Relaxed structures: Zn2SnGeO6

Biaxial strain was applied to Zn2SnGeO6 in the (0001) plane. Positive strain is tensile. The atoms and the rest of the lattice relaxed, so that the only stress is the imposed one.

Zn2SnGeO6 (R3), -3% biaxial strain in the (0001) plane, relaxed in PBE (VASP):
{"group": "R3", "cell": {"a": 5.066, "c": 14.134}, "sites": [["Ge", "3a", 0, 0, 0.498], ["O", "9b", 0.0378, 0.3356, 0.5681], ["O", "9b", 0.0495, 0.6818, 0.0745], ["Sn", "3a", 0, 0, 0.0012], ["Zn", "3a", 0, 0, 0.282], ["Zn", "3a", 0, 0, 0.7881]]}

Zn2SnGeO6 (R3), -4.5% biaxial strain in the (0001) plane, relaxed in PBE (VASP):
{"group": "R3", "cell": {"a": 4.987, "c": 14.329}, "sites": [["Ge", "3a", 0, 0, 0.5029], ["O", "9b", 0.0024, 0.3708, 0.7658], ["O", "9b", 0.0146, 0.715, 0.5924], ["Sn", "3a", 0, 0, 0.9996], ["Zn", "3a", 0, 0, 0.2094], ["Zn", "3a", 0, 0, 0.7162]]}

Zn2SnGeO6 (R3), -4.5% biaxial strain in the (0001) plane, other dimensions held, relaxed in PBE (VASP):
{"group": "R3", "cell": {"a": 4.987, "c": 13.771}, "sites": [["Ge", "3a", 0, 0, 0.5016], ["O", "9b", 0.002, 0.3706, 0.765], ["O", "9b", 0.0142, 0.7161, 0.5923], ["Sn", "3a", 0, 0, 0.9985], ["Zn", "3a", 0, 0, 0.2127], ["Zn", "3a", 0, 0, 0.7182]]}
